Relaxed structures: Zr4Ir2Co

Biaxial strain was applied to Zr4Ir2Co in the (0001) plane. Positive strain is tensile. Indices refer to the conventional cell of the ordered crystal (R-3m). The atoms and the rest of the lattice relaxed, so that the only stress is the imposed one.

Zr4Ir2Co (R-3m), spin-polarized, relaxed in PBEsol (VASP):
{"group": "R-3m", "cell": {"a": 4.535, "c": 22.094}, "sites": [["Co", "3a", 0, 0, 0], ["Ir", "6c", 0, 0, 0.2516], ["Zr", "6c", 0, 0, 0.1262], ["Zr", "6c", 0, 0, 0.3768]]}

Zr4Ir2Co (R-3m), -2% biaxial strain in the (0001) plane, spin-polarized, relaxed in PBEsol (VASP):
{"group": "R-3m", "cell": {"a": 4.444, "c": 22.777}, "sites": [["Co", "3a", 0, 0, 0], ["Ir", "6c", 0, 0, 0.2515], ["Zr", "6c", 0, 0, 0.1266], ["Zr", "6c", 0, 0, 0.3758]]}

Zr4Ir2Co (R-3m), -1% biaxial strain in the (0001) plane, spin-polarized, relaxed in PBEsol (VASP):
{"group": "R-3m", "cell": {"a": 4.49, "c": 22.415}, "sites": [["Co", "3a", 0, 0, 0], ["Ir", "6c", 0, 0, 0.2515], ["Zr", "6c", 0, 0, 0.1264], ["Zr", "6c", 0, 0, 0.3763]]}

Zr4Ir2Co (R-3m), +1% biaxial strain in the (0001) plane, spin-polarized, relaxed in PBEsol (VASP):
{"group": "R-3m", "cell": {"a": 4.58, "c": 21.808}, "sites": [["Co", "3a", 0, 0, 0], ["Ir", "6c", 0, 0, 0.2518], ["Zr", "6c", 0, 0, 0.126], ["Zr", "6c", 0, 0, 0.3772]]}

Zr4Ir2Co (R-3m), +2% biaxial strain in the (0001) plane, spin-polarized, relaxed in PBEsol (VASP):
{"group": "R-3m", "cell": {"a": 4.626, "c": 21.547}, "sites": [["Co", "3a", 0, 0, 0], ["Ir", "6c", 0, 0, 0.2519], ["Zr", "6c", 0, 0, 0.1258], ["Zr", "6c", 0, 0, 0.3777]]}

Zr4Ir2Co (R-3m), +2% biaxial strain in the (0001) plane, other dimensions held, spin-polarized, relaxed in PBEsol (VASP):
{"group": "R-3m", "cell": {"a": 4.626, "c": 22.094}, "sites": [["Co", "3a", 0, 0, 0], ["Ir", "6c", 0, 0, 0.2517], ["Zr", "6c", 0, 0, 0.1256], ["Zr", "6c", 0, 0, 0.3767]]}
